Relaxed structures: NiYb

The outermost plane of Ni on both faces of a (010) film of NiYb was replaced by Cu, Ag or Pt. The film has 20 atoms in its cell. They relaxed, at the in-plane lattice that an earlier step gave it.

A (010) film of NiYb, about 10 Å thick, relaxed in PBEsol:
20
Lattice="5.4036 0 0 0 7.2246 0 0 0 20.7787" pbc="T T F"
Yb 0.649 1.319 6.458
Yb 2.052 4.931 6.458
Ni 3.347 0.252 6.669
Ni 4.758 3.864 6.669
Ni 0.681 3.356 8.437
Ni 2.021 6.969 8.437
Yb 3.361 2.317 8.463
Yb 4.745 5.929 8.463
Ni 3.266 0.202 10.389
Yb 0.649 1.273 10.389
Ni 4.839 3.814 10.389
Yb 2.052 4.885 10.389
Yb 3.361 2.317 12.316
Ni 0.681 3.356 12.341
Yb 4.745 5.929 12.316
Ni 2.021 6.969 12.341
Ni 3.347 0.252 14.11
Ni 4.758 3.864 14.11
Yb 0.649 1.319 14.321
Yb 2.052 4.931 14.321

A (010) film of NiYb, about 10 Å thick, with Cu for the outermost Ni, relaxed in PBEsol:
20
Lattice="5.4036 0 0 0 7.2246 0 0 0 20.8642" pbc="T T F"
Cu 3.443 0.243 6.545
Yb 0.732 1.325 6.534
Cu 4.662 3.855 6.545
Yb 1.97 4.938 6.534
Ni 0.654 3.364 8.419
Ni 2.048 6.976 8.419
Yb 3.371 2.307 8.547
Yb 4.734 5.919 8.547
Ni 3.279 0.2 10.432
Yb 0.665 1.283 10.432
Ni 4.826 3.813 10.432
Yb 2.036 4.896 10.432
Yb 3.371 2.307 12.318
Yb 4.734 5.919 12.318
Ni 0.654 3.364 12.445
Ni 2.048 6.976 12.445
Cu 3.443 0.243 14.32
Yb 0.732 1.325 14.33
Cu 4.662 3.855 14.32
Yb 1.97 4.938 14.33

A (010) film of NiYb, about 10 Å thick, with Ag for the outermost Ni, relaxed in PBEsol:
20
Lattice="5.4036 0 0 0 7.2246 0 0 0 20.8642" pbc="T T F"
Ag 3.618 0.188 6.271
Ag 4.487 3.801 6.271
Yb 0.888 1.391 6.518
Yb 1.813 5.004 6.518
Ni 0.663 3.366 8.425
Ni 2.039 6.979 8.425
Yb 3.394 2.297 8.561
Yb 4.711 5.909 8.561
Ni 3.287 0.194 10.432
Yb 0.679 1.282 10.432
Ni 4.818 3.806 10.432
Yb 2.023 4.894 10.432
Yb 3.394 2.297 12.303
Yb 4.711 5.909 12.303
Ni 0.663 3.366 12.439
Ni 2.039 6.979 12.439
Yb 0.888 1.391 14.347
Yb 1.813 5.004 14.347
Ag 3.618 0.188 14.594
Ag 4.487 3.801 14.594

A (010) film of NiYb, about 10 Å thick, with Pt for the outermost Ni, spin-polarized, relaxed in PBEsol:
20
Lattice="5.4036 0 0 0 7.2246 0 0 0 20.8642" pbc="T T F"
Yb 0.669 1.334 6.401
Yb 2.033 4.946 6.401
Pt 3.39 0.261 6.536
Pt 4.716 3.874 6.536
Yb 3.372 2.309 8.481
Ni 0.72 3.345 8.491
Yb 4.733 5.921 8.481
Ni 1.982 6.957 8.491
Ni 3.263 0.196 10.432
Yb 0.657 1.268 10.432
Ni 4.842 3.808 10.432
Yb 2.044 4.88 10.432
Yb 3.372 2.309 12.383
Ni 0.72 3.345 12.373
Yb 4.733 5.921 12.383
Ni 1.982 6.957 12.373
Pt 3.39 0.261 14.329
Pt 4.716 3.874 14.329
Yb 0.669 1.334 14.464
Yb 2.033 4.946 14.464
